Relaxed structures from a DFT study of interstitial Zn in La2O3 (P-3m1)

They can include metastable forms and reference structures, such as a clean host or a free molecule. Learned potentials proposed many of the starting structures, and made any amorphous part.

A periodic cell (La24O36Zn, charge -3, atomic moments summing to 1.5 μB), relaxed in r2SCAN:
61
Lattice="7.8705 0 -6.1266 -3.9353 6.8161 -6.1266 3.9353 6.8161 6.1266" pbc="T T T"
O 5.628 5.661 -8.44
O 3.872 9.023 -8.378
O 2.05 5.661 -8.304
La 5.817 7.894 -7.701
La 1.979 7.916 -7.65
La 3.817 4.538 -7.162
O 7.769 6.692 -6.189
O 5.625 9.95 -6.218
O 0.03 6.84 -6.083
O 3.885 6.878 -6.125
O 1.948 10.165 -6.12
O 1.673 3.637 -6.035
O 6.221 3.615 -5.959
O 7.824 11.404 -5.258
La 7.835 8.982 -4.923
La -1.97 5.781 -4.831
La 7.859 2.283 -4.672
La 3.955 2.194 -4.586
La 1.895 5.69 -4.565
La 3.976 9.016 -4.62
La 0.03 9.062 -4.634
La 5.856 12.393 -4.605
La 6.025 5.637 -4.543
O 3.926 4.516 -4.073
O 5.887 1.053 -3.997
O 5.943 7.905 -3.986
O -1.931 7.97 -3.98
O 7.986 4.522 -3.88
O -0.055 4.682 -3.919
O 1.95 7.951 -3.905
O 3.9 11.26 -3.889
Zn 9.345 10.414 -3.061
O 0.044 2.316 -2.268
O 1.972 5.636 -2.163
O 5.883 5.579 -2.167
O 4.014 8.96 -2.209
O 3.958 2.256 -2.123
O 9.964 5.634 -2.123
O -0.003 9.025 -2.094
O 1.984 12.518 -2.123
La 1.914 1.184 -1.556
La 3.933 4.525 -1.502
La 7.923 4.505 -1.491
La -0.075 4.568 -1.504
La 2.053 7.924 -1.505
La 5.997 7.88 -1.544
La 9.838 7.934 -1.539
La 0.065 11.308 -1.501
La 3.965 11.26 -1.535
O 7.856 9.012 -0.759
O 2.228 10.054 -0.244
O 0.084 0.389 -0.114
O 3.99 6.69 -0.09
O 1.981 3.405 -0.022
O 7.89 6.362 0.151
La 2.01 5.625 1.529
La 5.94 5.635 1.486
La 3.891 9.173 1.47
O 2.013 7.834 1.998
O 3.976 4.48 2.133
O 5.894 7.931 2.088

A periodic cell (La24O36Zn, charge +1, atomic moments summing to 0.7 μB), relaxed in r2SCAN:
61
Lattice="7.8705 0 -6.1266 -3.9353 6.8161 -6.1266 3.9353 6.8161 6.1266" pbc="T T T"
Zn 4.559 6.504 -9.16
O 1.999 5.573 -8.303
O 4.042 9.2 -8.216
O 5.835 5.768 -7.756
La 2.056 7.911 -7.643
La 3.889 4.408 -7.381
La 6.03 8.126 -7.372
O 5.921 3.26 -6.114
O 0.124 6.832 -6.108
O 6.106 10.33 -6.096
O 3.74 6.893 -5.945
La -1.754 5.579 -5.205
La 5.887 5.702 -4.663
La 3.975 2.21 -4.582
La 7.892 2.287 -4.601
La 1.966 5.73 -4.558
La 3.872 9.048 -4.623
La -0.031 9.063 -4.614
La 5.966 12.484 -4.631
La 7.965 9.161 -4.548
O 5.939 7.977 -4.064
O 3.944 4.519 -4.024
O -0.084 4.596 -3.962
O 7.849 4.575 -4.033
O 3.965 11.355 -4.005
O 5.911 1.124 -3.949
O -1.967 7.676 -3.939
O 1.917 7.974 -3.881
O 8.166 11.531 -3.899
O 0.025 2.322 -2.197
O 3.97 2.263 -2.165
O 5.882 5.688 -2.228
O 9.817 5.684 -2.232
O 3.955 9.039 -2.227
O -0.027 9.122 -2.198
O 7.864 9.104 -2.158
O 1.969 5.638 -2.116
O 2.024 12.481 -2.028
La 1.967 1.199 -1.557
La 4.032 11.278 -1.631
La -0.044 11.399 -1.593
La 3.969 4.522 -1.524
La -0.041 4.558 -1.531
La 7.854 4.613 -1.537
La 1.962 7.949 -1.48
La 5.897 7.927 -1.539
La 9.878 7.949 -1.494
O 5.879 3.429 0.02
O 3.988 6.832 -0.005
O 7.876 6.792 -0.01
O 0.133 6.992 0.031
O 2.037 10.132 0.003
O 5.88 10.171 -0.034
O 1.956 3.288 0.059
La 1.965 5.721 1.478
La 5.915 5.665 1.501
La 3.966 9.08 1.507
O 3.941 4.559 2.139
O 5.918 7.92 2.189
O 2.014 7.968 2.202
O 3.883 6.828 6.033

A periodic cell (La24O36Zn, charge +2), relaxed in HSE06:
61
Lattice="7.8705 0 -6.1266 -3.9353 6.8161 -6.1266 3.9353 6.8161 6.1266" pbc="T T T"
O 6.023 5.587 -8.311
O 3.949 9.136 -8.312
O 1.973 5.749 -8.119
La 3.967 4.466 -7.757
La 1.908 8.114 -7.761
La 5.904 7.926 -7.622
O -0.047 7.016 -6.155
O 5.724 3.406 -6.145
O 4.084 6.832 -6.09
O 7.747 6.921 -6.104
O 5.865 10.262 -6.113
La 2.004 5.934 -5.232
La 3.91 2.29 -4.685
La 7.897 9.068 -4.676
La 7.944 2.211 -4.563
La -1.843 5.636 -4.573
La -0.04 9.082 -4.586
La 3.963 9.133 -4.617
La 5.906 12.523 -4.617
O 0.267 4.557 -4.45
La 5.717 5.733 -4.485
O 7.787 4.584 -4.137
O 5.887 1.157 -3.965
O 1.996 7.89 -4.016
O 7.894 11.417 -4.035
O 3.473 4.568 -3.87
O -1.967 7.861 -3.891
O 5.889 7.967 -3.936
O 3.976 11.392 -3.925
Zn 1.604 4.019 -3.103
O 0.274 2.695 -2.31
O 7.941 9.054 -2.301
O 3.889 2.375 -2.209
O 5.84 5.652 -2.175
O 9.837 5.676 -2.185
O 0.004 9.086 -2.17
O 3.904 9.068 -2.171
O 1.986 12.486 -2.134
O 1.782 5.507 -1.841
La 1.933 7.881 -1.607
La 1.978 1.144 -1.499
La 7.873 4.575 -1.525
La 5.963 7.997 -1.547
La 9.877 7.959 -1.54
La 0.013 11.344 -1.503
La 3.921 11.305 -1.541
La 3.961 4.581 -1.321
La -0.193 4.635 -0.898
O 6.088 10.078 -0.23
O -0.027 0.199 -0.12
O 7.953 6.848 -0.07
O 5.91 3.466 -0.031
O 3.91 6.788 0.02
O 1.959 10.127 -0.014
O 2.026 3.287 0.201
La 3.893 8.992 1.315
La 2.009 5.67 1.577
La 5.921 5.695 1.563
O 5.892 7.956 2.121
O 3.968 4.567 2.195
O 2.055 7.941 2.199

A periodic cell (La24O36Zn, charge +1, net moment 1 μB), relaxed in HSE06:
61
Lattice="7.8705 0 -6.1266 -3.9353 6.8161 -6.1266 3.9353 6.8161 6.1266" pbc="T T T"
O 5.934 5.725 -8.354
O 2.049 5.764 -8.31
O 3.927 9.076 -8.289
La 3.957 4.673 -7.768
La 5.928 7.963 -7.672
La 2.117 7.977 -7.389
O 3.99 6.828 -6.168
O 7.673 0.136 -6.097
O 1.897 3.506 -6.103
O 5.94 3.516 -6.12
O 7.829 6.853 -6.132
O 5.924 10.242 -6.137
O 0.031 6.593 -5.94
La 3.914 2.518 -5.207
La -0.012 9.059 -4.652
La -1.897 5.643 -4.614
La 1.92 5.654 -4.554
La 5.891 5.713 -4.616
La 7.881 9.109 -4.623
La 3.97 9.154 -4.572
La 5.883 12.558 -4.627
La 7.761 2.321 -4.542
O -2.008 7.97 -4.061
O 3.93 4.454 -3.963
O 1.984 7.971 -4.022
O 7.862 11.389 -4.004
O 5.605 1.307 -3.903
O 0.006 4.485 -3.876
O 7.831 4.579 -3.922
O 5.926 7.981 -3.937
O 3.943 11.373 -3.948
Zn 3.895 0.708 -3.034
O -0.019 2.229 -2.198
O 5.844 5.678 -2.2
O 9.844 5.656 -2.231
O 0.008 9.066 -2.227
O 3.927 9.123 -2.166
O 2.002 5.7 -2.12
O 1.817 12.529 -2.092
O 7.856 9.145 -2.027
O 3.892 2.166 -1.619
La 5.848 7.92 -1.562
La 9.824 7.89 -1.597
La 0 4.539 -1.483
La 3.945 4.501 -1.538
La 7.847 4.579 -1.498
La 1.976 7.99 -1.53
La -0.051 11.31 -1.544
La 3.932 11.464 -1.523
La 1.746 1.156 -1.249
O 7.888 6.764 -0.095
O 1.734 3.435 0.029
O 6.03 3.491 0.012
O 1.964 10.189 0.023
O 4.056 6.871 0.061
La 1.934 5.655 1.487
La 5.881 5.689 1.53
La 3.972 9.071 1.519
O 3.92 4.507 2.094
O 1.95 7.947 2.144
O 6.144 8.089 2.184

A periodic cell (La24O36Zn), relaxed in HSE06:
61
Lattice="7.8705 0 -6.1266 -3.9353 6.8161 -6.1266 3.9353 6.8161 6.1266" pbc="T T T"
Zn 3.963 6.807 -9.195
O 1.893 5.627 -8.27
O 5.983 5.65 -8.273
O 3.924 9.183 -8.267
La 3.944 4.462 -7.608
La 1.903 7.985 -7.623
La 5.975 8.007 -7.609
O 5.9 3.415 -6.135
O -0.002 6.809 -6.12
O 3.938 6.816 -6.055
O 5.911 10.223 -6.128
La -1.882 5.642 -4.653
La 3.902 2.27 -4.61
La 7.86 2.352 -4.641
La 1.991 5.699 -4.627
La 5.875 5.693 -4.625
La 0.014 9.116 -4.609
La 3.939 9.061 -4.628
La 7.889 9.068 -4.608
La 5.843 12.457 -4.639
O 5.817 1.18 -3.992
O 0.043 4.533 -3.977
O 3.932 4.539 -3.961
O 7.858 4.585 -3.98
O -1.896 8.009 -3.986
O 1.967 7.957 -3.961
O 5.909 7.953 -3.961
O 3.91 11.332 -3.983
O 7.888 11.274 -3.987
O 0.001 2.277 -2.17
O 3.894 2.28 -2.151
O 1.982 5.699 -2.184
O 5.88 5.687 -2.184
O 9.833 5.683 -2.171
O 0.033 9.123 -2.151
O 3.942 9.069 -2.187
O 7.883 9.051 -2.15
O 1.968 12.495 -2.167
La 1.942 1.123 -1.503
La 0.027 4.55 -1.521
La 3.93 4.554 -1.52
La 7.852 4.573 -1.519
La 5.895 7.946 -1.52
La 9.865 7.941 -1.503
La 1.981 7.95 -1.521
La 3.923 11.334 -1.526
La -0.006 11.394 -1.505
O 1.925 3.45 0.019
O 5.846 3.397 -0.023
O 3.937 6.819 -0.002
O 7.855 6.761 0.02
O 0.011 6.876 -0.028
O 2.029 10.246 0.027
O 5.946 10.186 -0.024
La 1.974 5.689 1.517
La 5.892 5.683 1.518
La 3.938 9.076 1.517
O 3.928 4.567 2.18
O 1.988 7.947 2.182
O 5.887 7.937 2.183
O 3.928 6.818 6.05

A periodic cell (La24O36Zn, charge -1, net moment 1 μB), relaxed in HSE06:
61
Lattice="7.8705 0 -6.1266 -3.9353 6.8161 -6.1266 3.9353 6.8161 6.1266" pbc="T T T"
O 4.975 6.682 -9.053
O 1.946 5.571 -8.377
O 3.97 9.053 -7.994
La 3.94 4.634 -7.823
La 1.946 7.81 -7.552
La 5.87 7.739 -7.291
O 6.044 5.184 -6.9
O 0.326 6.497 -6.19
O 7.651 13.369 -6.199
Zn 6.016 3.323 -6.077
O 5.928 10.201 -6.067
O 3.752 6.808 -6.011
O -1.848 7.979 -5.136
La -1.994 5.651 -4.789
La 0.083 9.112 -4.669
La 2.019 5.624 -4.647
La 7.937 9.01 -4.581
La 3.915 9.066 -4.586
La 5.915 12.436 -4.624
La 3.851 2.112 -4.416
La 5.938 5.671 -4.433
La 8.012 1.982 -4.214
O 7.923 11.234 -4.053
O 5.912 7.912 -4.013
O 1.954 7.972 -3.961
O 3.886 11.331 -3.965
O 4.05 4.409 -3.891
O 5.888 1.078 -3.802
O 7.849 4.397 -3.833
O -0.103 4.596 -3.846
O 2.125 5.739 -2.278
O -0.217 8.895 -2.256
O 9.795 5.537 -2.165
O 3.97 9.033 -2.195
O 7.878 9.057 -2.193
O -0.021 2.267 -2.114
O 3.869 2.165 -1.983
O 5.963 5.739 -2.05
O 1.93 12.439 -2.034
La 0.314 4.546 -1.493
La 3.995 4.531 -1.465
La 9.831 7.737 -1.523
La 1.957 7.947 -1.53
La -0.078 11.214 -1.485
La 3.945 11.311 -1.504
La 1.862 1.077 -1.395
La 7.855 4.481 -1.412
La 5.929 8 -1.437
O 2.128 3.811 -0.105
O 0.296 6.894 0.04
O 1.962 10.075 -0.025
O 5.838 3.441 0.078
O 3.953 6.805 0.067
O 7.901 6.809 0.087
O 5.755 10.143 0.086
La 1.968 5.625 1.53
La 5.858 5.648 1.584
La 3.901 9.084 1.576
O 5.814 7.883 2.247
O 3.949 4.494 2.257
O 2.014 7.874 2.257

A periodic cell (La24O36Zn, charge -2, net moment 2 μB), relaxed in HSE06:
61
Lattice="7.8705 0 -6.1266 -3.9353 6.8161 -6.1266 3.9353 6.8161 6.1266" pbc="T T T"
O 3.284 5.989 -9.028
O 3.828 9.148 -8.361
O 5.867 5.656 -8.005
La 2.012 7.85 -7.812
La 5.765 8.019 -7.543
La 3.778 4.667 -7.265
O 1.601 5.707 -6.788
O 7.725 0.3 -6.19
O 5.481 10.115 -6.195
O 5.872 3.395 -6.068
Zn -0.078 6.783 -6.109
O 7.898 6.851 -5.999
O 4.073 7.009 -5.988
O 7.842 11.242 -5.112
La 5.899 12.546 -4.773
La 7.851 9.003 -4.652
La 3.827 2.267 -4.561
La 7.809 2.274 -4.613
La 5.887 5.724 -4.566
La 3.877 9.09 -4.606
La 1.911 5.704 -4.387
La -0.084 9.186 -4.393
La -2.236 5.68 -4.227
O 5.763 1.155 -4.05
O 3.898 4.579 -4.014
O 7.85 4.583 -3.95
O 5.928 7.968 -3.925
O -0.096 4.588 -3.789
O -2.028 7.98 -3.798
O 1.869 7.979 -3.791
O 4.029 11.437 -3.84
O -0.113 2.349 -2.157
O 3.898 2.348 -2.196
O 5.829 5.678 -2.175
O 3.937 8.977 -2.23
O 7.823 9.37 -2.25
O 1.844 12.421 -2.164
O 9.775 5.731 -2.056
O 1.975 5.622 -1.974
O -0.066 9.162 -1.956
La 1.812 1.188 -1.528
La 7.801 4.546 -1.49
La 5.908 7.972 -1.496
La 9.749 8.077 -1.484
La 3.767 11.174 -1.481
La -0.048 4.548 -1.389
La 3.952 4.499 -1.423
La 1.963 7.938 -1.419
La -0.064 11.44 -1.389
O 2.252 9.923 -0.062
O 7.756 6.885 -0.034
O 1.904 3.354 0.091
O 5.91 3.576 0.11
O 3.932 6.83 0.083
O 5.858 9.851 0.084
La 3.908 9.107 1.546
La 1.93 5.716 1.578
La 5.88 5.682 1.582
O 3.859 4.613 2.21
O 1.916 7.953 2.249
O 5.828 7.916 2.278

A periodic cell (La24O36Zn, charge -3, net moment 1 μB), relaxed in HSE06:
61
Lattice="7.8705 0 -6.1266 -3.9353 6.8161 -6.1266 3.9353 6.8161 6.1266" pbc="T T T"
O 3.876 9.068 -8.411
O 2.049 5.758 -8.25
O 5.678 5.78 -8.242
La 1.965 7.991 -7.67
La 5.805 7.999 -7.691
La 3.852 4.782 -7.031
O 3.779 7.009 -6.16
O 5.579 10.018 -6.232
O 0.036 6.869 -6.067
O 1.955 10.188 -6.149
O 6.298 3.588 -5.995
O 1.667 3.679 -5.979
O 7.845 11.385 -5.293
La 7.884 8.921 -5.147
La 7.898 2.268 -4.674
La 3.962 2.178 -4.643
La 6.101 5.593 -4.564
La 4 9.026 -4.609
La 0.014 9.056 -4.599
La -2.072 5.623 -4.538
La 1.835 5.711 -4.544
La 5.869 12.342 -4.543
O 3.947 4.555 -4.191
O 5.934 7.81 -4.128
O 5.906 1.059 -4.037
O 8.037 4.529 -3.881
O -0.112 4.654 -3.897
O -1.929 7.935 -3.934
O 1.954 7.966 -3.872
O 3.918 11.271 -3.871
Zn 8.066 9.805 -2.749
O 0.08 2.304 -2.268
O 3.948 2.302 -2.194
O 1.974 5.611 -2.181
O 5.947 5.608 -2.211
O 9.978 5.681 -2.158
O 4.041 8.946 -2.197
O 2.029 12.524 -2.165
O 0.023 9.068 -2.01
La 3.968 4.544 -1.556
La 6.022 7.925 -1.648
La 9.959 7.952 -1.572
La 1.982 1.157 -1.534
La 7.963 4.518 -1.494
La -0.145 4.56 -1.54
La 2.1 7.903 -1.514
La 4.011 11.278 -1.509
La 0.117 11.396 -1.512
O 7.939 9.077 -0.805
O 0.11 0.378 -0.16
O 2.276 10.069 -0.189
O -0.006 6.64 -0.053
O 4.011 6.624 -0.135
O 2.067 3.347 0.027
O 7.929 6.368 0.132
La 2.068 5.595 1.48
La 5.966 5.632 1.476
La 3.912 9.163 1.491
O 2.062 7.805 1.885
O 4.017 4.476 2.148
O 5.918 7.92 2.067

A periodic cell (La24O36Zn, charge -4), relaxed in HSE06:
61
Lattice="7.8705 0 -6.1266 -3.9353 6.8161 -6.1266 3.9353 6.8161 6.1266" pbc="T T T"
O 4.176 9.127 -8.359
O 5.958 5.66 -8.288
O 2.166 5.592 -8.193
La 2.404 7.817 -7.666
La 6.052 7.912 -7.685
La 4.093 4.482 -7.521
O 4.242 6.993 -6.231
O 6 3.458 -6.13
O 7.836 6.979 -6.059
O 6.08 10.142 -6.062
O -0.064 6.393 -5.924
O 2.453 10.307 -5.943
La 0.036 9.041 -4.766
La 7.882 2.408 -4.596
La -1.983 5.637 -4.622
La 1.799 5.552 -4.575
La 5.929 5.763 -4.568
La 4.016 9.078 -4.592
La 5.987 12.439 -4.556
La 3.871 2.297 -4.54
La 7.877 9.071 -4.547
O 3.931 4.77 -4.245
O 6.135 1.014 -4.143
O -1.923 7.938 -4.104
O 1.998 7.936 -4.114
O -0.13 4.392 -3.908
O 7.828 4.662 -3.888
O 4.097 11.319 -3.854
O 5.954 7.984 -3.789
O 7.928 11.29 -3.818
O 2.391 3.108 -2.713
O 0.037 9.092 -2.29
O 9.847 5.601 -2.181
O 1.742 5.852 -2.228
O 1.936 12.364 -2.225
O -0.175 2.098 -2.125
O 5.824 5.796 -2.072
O 3.934 9.106 -2.145
O 7.868 9.055 -1.985
Zn 4.123 2.189 -1.859
La 1.771 0.997 -1.578
La 0.053 4.37 -1.552
La 3.743 4.799 -1.614
La -0.022 11.297 -1.556
La 7.766 4.542 -1.517
La 1.961 8.045 -1.542
La 4.01 11.44 -1.497
La 9.757 7.803 -1.406
La 5.854 8.011 -1.375
O 3.637 6.885 -0.108
O 0.043 13.363 -0.096
O 7.954 6.633 -0.013
O 1.854 10.144 0.02
O 5.731 10.233 0.021
O 1.653 3.65 0.157
La 6.052 5.532 1.525
La 1.95 5.678 1.509
La 3.886 9.016 1.558
O 5.761 7.763 1.827
O 3.953 4.497 2.012
O 1.898 7.906 2.279

A periodic cell (La24O36Zn, charge -3, net moment 3 μB), relaxed in HSE06:
61
Lattice="7.8705 0 -6.1266 -3.9353 6.8161 -6.1266 3.9353 6.8161 6.1266" pbc="T T T"
O 5.617 5.651 -8.436
O 3.861 9.017 -8.381
O 2.044 5.661 -8.31
La 1.963 7.911 -7.663
La 5.801 7.893 -7.712
La 3.803 4.536 -7.146
O 7.768 6.693 -6.179
O 5.615 9.94 -6.232
O 0.027 6.841 -6.071
O 3.861 6.874 -6.134
O 1.943 10.158 -6.116
O 6.237 3.628 -5.955
O 1.66 3.662 -6.027
O 7.823 11.406 -5.252
La 7.834 8.976 -4.926
La -1.972 5.797 -4.825
La 7.858 2.284 -4.665
La 3.945 2.187 -4.581
La 3.976 9.012 -4.628
La 0.031 9.068 -4.613
La 5.849 12.383 -4.596
La 6.036 5.624 -4.541
La 1.884 5.696 -4.547
O 3.921 4.511 -4.086
O 5.875 1.054 -4.008
O 5.927 7.896 -4.014
O -1.931 7.979 -3.976
O 8.001 4.516 -3.876
O -0.065 4.688 -3.905
O 1.949 7.956 -3.9
O 3.9 11.256 -3.891
Zn 9.353 10.425 -3.06
O 0.036 2.329 -2.267
O 1.979 5.641 -2.158
O 5.891 5.572 -2.177
O 4.028 8.957 -2.216
O 3.947 2.256 -2.126
O 9.974 5.636 -2.113
O -0.006 9.025 -2.081
O 1.982 12.518 -2.118
La 1.909 1.189 -1.569
La 6.009 7.877 -1.58
La 3.937 4.526 -1.513
La 7.929 4.498 -1.5
La -0.064 4.579 -1.495
La 2.07 7.931 -1.514
La 9.839 7.943 -1.541
La 0.074 11.303 -1.489
La 3.971 11.255 -1.545
O 7.853 8.998 -0.745
O 2.244 10.058 -0.26
O 0.094 0.406 -0.112
O 4.008 6.677 -0.095
O 1.979 3.41 -0.024
O 7.894 6.333 0.144
La 5.941 5.633 1.496
La 3.888 9.184 1.476
La 2.027 5.625 1.552
O 2.028 7.838 1.975
O 3.983 4.479 2.144
O 5.891 7.929 2.091

A periodic cell (La24O36Zn, charge +2), relaxed in DD-RSH-CAM:
61
Lattice="7.8705 0 -6.1266 -3.9353 6.8161 -6.1266 3.9353 6.8161 6.1266" pbc="T T T"
O 6.023 5.586 -8.304
O 3.944 9.136 -8.316
O 1.971 5.749 -8.112
La 3.965 4.463 -7.759
La 1.902 8.118 -7.77
La 5.9 7.926 -7.626
O -0.044 7.02 -6.153
O 5.724 3.408 -6.148
O 4.084 6.832 -6.087
O 7.742 6.92 -6.106
O 5.863 10.262 -6.113
La 2.006 5.941 -5.236
La 3.911 2.293 -4.685
La 7.898 9.065 -4.672
La 7.947 2.208 -4.561
La -1.836 5.631 -4.559
La -0.044 9.084 -4.582
La 3.962 9.135 -4.612
La 5.907 12.521 -4.61
O 0.277 4.554 -4.456
La 5.72 5.739 -4.484
O 7.789 4.583 -4.144
O 5.886 1.156 -3.965
O 1.995 7.891 -4.019
O 7.895 11.416 -4.03
O 3.468 4.569 -3.874
O -1.967 7.859 -3.888
O 5.887 7.971 -3.935
O 3.975 11.394 -3.922
Zn 1.604 4.024 -3.104
O 0.284 2.7 -2.307
O 7.94 9.054 -2.304
O 3.884 2.381 -2.214
O 5.84 5.655 -2.181
O 9.836 5.67 -2.188
O 0.003 9.082 -2.173
O 3.902 9.068 -2.174
O 1.986 12.486 -2.134
O 1.783 5.498 -1.834
La 1.932 7.876 -1.615
La 5.962 8.002 -1.552
La 1.98 1.143 -1.499
La 7.871 4.575 -1.532
La 9.873 7.952 -1.542
La 0.014 11.34 -1.509
La 3.92 11.302 -1.545
La 3.965 4.587 -1.327
La -0.196 4.636 -0.894
O 6.093 10.073 -0.233
O -0.028 0.205 -0.121
O 7.955 6.849 -0.071
O 5.906 3.471 -0.035
O 3.91 6.789 0.023
O 1.96 10.121 -0.012
O 2.029 3.284 0.204
La 3.89 8.99 1.323
La 2.012 5.666 1.582
La 5.92 5.699 1.57
O 5.893 7.962 2.125
O 3.97 4.567 2.197
O 2.055 7.936 2.203

A periodic cell (La24O36Zn, charge +1, net moment 1 μB), relaxed in DD-RSH-CAM:
61
Lattice="7.8705 0 -6.1266 -3.9353 6.8161 -6.1266 3.9353 6.8161 6.1266" pbc="T T T"
O 5.934 5.732 -8.361
O 2.052 5.767 -8.314
O 3.931 9.073 -8.292
La 3.959 4.68 -7.778
La 5.935 7.966 -7.675
La 2.131 7.974 -7.387
O 3.995 6.834 -6.176
O 7.663 0.147 -6.094
O 1.903 3.512 -6.108
O 5.934 3.524 -6.122
O 7.83 6.853 -6.133
O 5.931 10.244 -6.134
O 2.108 10.3 -6.115
O 0.03 6.572 -5.933
La 3.913 2.522 -5.221
La -0.013 9.054 -4.652
La -1.891 5.636 -4.612
La 1.919 5.648 -4.554
La 5.897 5.709 -4.617
La 7.883 9.109 -4.616
La 3.974 9.156 -4.564
La 5.871 12.567 -4.622
La 7.753 2.321 -4.539
O -2.004 7.968 -4.063
O 3.935 4.451 -3.956
O 1.981 7.971 -4.021
O 7.857 11.393 -4.005
O 5.594 1.31 -3.897
O 0.006 4.487 -3.872
O 7.834 4.579 -3.919
O 5.928 7.977 -3.932
O 3.942 11.37 -3.948
Zn 3.892 0.738 -3.028
O -0.022 2.227 -2.203
O 9.846 5.648 -2.237
O 5.84 5.678 -2.203
O 0.014 9.066 -2.235
O 3.925 9.123 -2.168
O 2.009 5.7 -2.119
O 1.807 12.525 -2.093
O 7.855 9.15 -2.015
O 3.889 2.163 -1.594
La 5.845 7.921 -1.564
La 9.823 7.882 -1.6
La -0.001 4.538 -1.489
La 3.948 4.499 -1.538
La 7.845 4.578 -1.501
La 1.979 7.993 -1.533
La -0.053 11.304 -1.55
La 3.93 11.471 -1.53
La 1.727 1.151 -1.249
O 7.889 6.758 -0.103
O 1.71 3.431 0.031
O 1.962 10.182 0.029
O 4.066 6.878 0.064
La 1.932 5.652 1.49
La 5.885 5.688 1.534
La 3.98 9.075 1.522
O 3.918 4.5 2.092
O 1.954 7.943 2.144
O 6.147 8.087 2.184

A periodic cell (La24O36Zn), relaxed in DD-RSH-CAM:
61
Lattice="7.8705 0 -6.1266 -3.9353 6.8161 -6.1266 3.9353 6.8161 6.1266" pbc="T T T"
Zn 3.966 6.806 -9.193
O 1.89 5.624 -8.273
O 5.986 5.649 -8.279
O 3.927 9.189 -8.268
La 3.943 4.452 -7.607
La 1.897 7.99 -7.624
La 5.986 8.012 -7.607
O 5.901 3.416 -6.133
O 0 6.808 -6.121
O 3.937 6.817 -6.056
O 5.91 10.224 -6.13
La -1.871 5.634 -4.657
La 3.895 2.269 -4.599
La 7.862 2.363 -4.638
La 1.998 5.699 -4.619
La 5.871 5.7 -4.617
La 0.015 9.121 -4.602
La 3.936 9.056 -4.619
La 7.892 9.066 -4.599
La 5.831 12.453 -4.638
O 5.813 1.183 -3.989
O 0.05 4.535 -3.973
O 3.934 4.538 -3.958
O 7.853 4.59 -3.978
O -1.892 8.008 -3.982
O 1.963 7.956 -3.959
O 5.909 7.958 -3.959
O 3.906 11.326 -3.98
O 7.887 11.273 -3.983
O 0 2.281 -2.17
O 1.985 5.701 -2.184
O 5.875 5.688 -2.186
O 9.831 5.68 -2.173
O 7.885 9.047 -2.152
O 0.034 9.128 -2.154
O 3.943 9.063 -2.187
O 1.973 12.494 -2.171
O 3.891 2.278 -2.15
La 1.939 1.121 -1.513
La 3.931 4.55 -1.525
La 0.031 4.553 -1.527
La 7.846 4.579 -1.527
La 5.898 7.944 -1.527
La 9.867 7.938 -1.511
La 1.977 7.953 -1.527
La 3.922 11.326 -1.534
La -0.002 11.399 -1.513
O 1.924 3.449 0.018
O 5.846 3.394 -0.023
O 3.934 6.82 -0.002
O 7.854 6.762 0.02
O 0.012 6.879 -0.027
O 2.03 10.245 0.027
O 5.946 10.183 -0.025
La 1.97 5.688 1.522
La 5.893 5.678 1.52
La 3.939 9.08 1.523
O 3.925 4.57 2.181
O 1.992 7.947 2.182
O 5.883 7.932 2.183
O 3.929 6.819 6.051

A periodic cell (La24O36Zn, charge -1, net moment 1 μB), relaxed in DD-RSH-CAM:
61
Lattice="7.8705 0 -6.1266 -3.9353 6.8161 -6.1266 3.9353 6.8161 6.1266" pbc="T T T"
O 4.996 6.676 -9.051
O 1.953 5.565 -8.377
O 3.972 9.047 -7.995
La 3.95 4.643 -7.841
La 1.943 7.801 -7.549
La 5.872 7.738 -7.286
O 6.05 5.184 -6.888
O 0.341 6.482 -6.19
O 7.638 13.359 -6.201
Zn 6.018 3.332 -6.079
O 5.924 10.205 -6.066
O 3.75 6.81 -6.011
O -1.85 7.984 -5.149
La -1.992 5.656 -4.796
La 0.08 9.118 -4.662
La 2.019 5.625 -4.648
La 7.941 9.011 -4.58
La 3.914 9.065 -4.582
La 5.912 12.433 -4.625
La 3.852 2.106 -4.398
La 5.932 5.675 -4.422
La 8.016 1.966 -4.202
O 7.931 11.238 -4.057
O 5.913 7.911 -4.022
O 1.948 7.978 -3.965
O 3.884 11.327 -3.959
O 4.051 4.409 -3.88
O 5.89 1.07 -3.792
O 7.842 4.392 -3.829
O -0.108 4.596 -3.849
O 2.12 5.746 -2.286
O -0.219 8.902 -2.255
O 9.787 5.535 -2.166
O 3.974 9.029 -2.203
O 7.877 9.059 -2.205
O -0.015 2.268 -2.124
O 3.866 2.162 -1.975
O 5.966 5.743 -2.049
O 1.932 12.443 -2.028
La 3.992 4.535 -1.461
La 0.318 4.551 -1.502
La 9.832 7.731 -1.532
La 1.954 7.952 -1.536
La -0.083 11.22 -1.485
La 3.948 11.308 -1.507
La 1.858 1.078 -1.398
La 7.851 4.476 -1.418
La 5.93 8.003 -1.439
O 2.13 3.843 -0.114
O 0.303 6.905 0.035
O 1.958 10.073 -0.028
O 5.828 3.444 0.086
O 3.959 6.803 0.066
O 7.909 6.807 0.087
O 5.733 10.133 0.091
La 1.96 5.624 1.533
La 5.855 5.643 1.592
La 3.905 9.08 1.576
O 5.817 7.878 2.243
O 3.945 4.494 2.262
O 2.013 7.873 2.257
